WMoO6 (C2/m)

WMoO6 was derived from WMoO6 (Cmm2; itself made from WO3 by substitution) by relaxing it anew from a structure of space group P21/c.

The geometry is from PBE (VASP, 520 eV cutoff) under symmetry constraints. Single-point runs followed with the hybrid HSE06 (VASP) and SCAN (VASP).

Computing times, on virtual CPUs of a shared server
Method | k-points | One run
PBE (VASP) | 6×5×4 | 4.1 min on 4 CPUs
SCAN (VASP) | 6×5×4 | 3.9 min on 12 CPUs
HSE06 (VASP) | 4×3×2 | 12 min on 16 CPUs
One run is the wall time to compute the 16-atom cell from scratch, at fixed geometry with those k-points, plus any analysis of its bands, orbitals and charges, which differs between methods.

The cell relaxed into a higher symmetry, space group 12. A machine-learned potential finds that this structure, once disturbed, distorts and gains at least 16 meV per atom. Spin-orbit coupling is left out of the properties listed below, though the crystal holds W.

data_WMoO6
_symmetry_space_group_name_H-M 'C2/m'
_symmetry_Int_Tables_number 12
_cell_length_a 9.308
_cell_length_b 5.413
_cell_length_c 5.373
_cell_angle_alpha 90
_cell_angle_beta 125.26
_cell_angle_gamma 90
loop_
_atom_site_label
_atom_site_fract_x
_atom_site_fract_y
_atom_site_fract_z
O1 0.4785 0.2506 0.2292
O2 0.2494 0 0.7066
Mo1 0 0 0.5
W1 0 0.5 0

Mo has 6 O at 1.91 Å; W has 6 O at 1.92 Å.

Band gap (eV): PBE gives 0.29, HSE06 gives 1.13, SCAN gives 0.47
Formation energy (eV/atom): PBE gives −2.011
Volume per atom (Å³): PBE gives 13.82

The PBE gap is so narrow that the bands may be crossed or inverted. Local-orbital PBEsol in the program SIESTA disagrees on the volume per atom, giving 12.83 Å³.

At 0 K, PBE finds it unstable, with imaginary vibration at the zone centre (down to 345i cm⁻¹). The machine-learned potential MACE-MPA-0 relaxes the crystal into a higher symmetry, or very nearly so. In PBE another structure, of space group Cmm2, lies 59 meV/atom lower.